Computed properties of Sc6AlGaO (F-43m)

Sc6AlGaO was modelled from Sc6Ga2O (Fm-3m) by replacing 50% of the Ga by Al in an ordered pattern.

Method
Our DFT code relaxed the cell in r2SCAN, with our DFT code's soft PAW datasets, plane waves to 500 eV, Gaussian smearing of 0.1 eV. A copy was also relaxed with the hybrid HSE06 (our DFT code), PBEsol (our DFT code) and the machine-learned potential SevenNet-0.

Computing times, on virtual CPUs of a shared AMD EPYC server
Method | k-points | One run
r2SCAN (our DFT code) | 6×6×6 | 35 s on 1 CPU
r2SCAN (VASP) | 6×6×6 | not given
PBEsol (our DFT code) | 6×6×6 | 20 s on 1 CPU
SCAN+rVV10 (VASP) | 6×6×6 | not given
r2SCAN (our DFT code, second run) | 6×6×6 | 18 s on 1 CPU
HSE06 (our DFT code) | 6×6×6 | 45 s on 6 CPUs
SevenNet-0 | n/a | under 1 s on 1 CPU
One run is the wall time to compute the 9-atom cell from scratch, at fixed geometry with those k-points, plus any analysis of its bands, orbitals and charges, which differs between methods.

HSE06 tends to make a metal's bands too wide and its moments too large, so a GGA is often nearer to measurement. The density of states is a broadened average over interpolated bands, and can be 20% or more from the value at the Fermi level itself.

Structure
{"space_group": "F-43m (No. 216)", "abc_angstrom": [8.786, 8.786, 8.786], "angles": [90, 90, 90], "sites": [["O", "4a", 0, 0, 0], ["Sc", "24f", 0, 0, 0.2482], ["Al", "4d", 0.25, 0.25, 0.75], ["Ga", "4c", 0.25, 0.25, 0.25]]}

Properties
Property | r2SCAN | HSE06 | PBEsol | SevenNet-0
Formation energy (eV/atom) | −1.020 | −0.962 | −0.990 | −1.012
Volume per atom (Å³) | 18.84 | 18.92 | 18.31 | 18.54
Bulk modulus (GPa) | 85 | 85 | 85 | 110
Density of states within 0.4 eV of E_F (states/eV per atom) | 0.97 | 0.79 | 0.96 | n/a
Shear modulus (GPa) | 48 | 49 | 51 | 32
Debye temperature from elasticity (K) | 447 | 450 | 458 | 366

It has no band gap in r2SCAN, and the states at the Fermi level are mainly Sc d. It has none in HSE06 either.

Stability
At 0 K, PBEsol finds no imaginary vibration at the zone centre.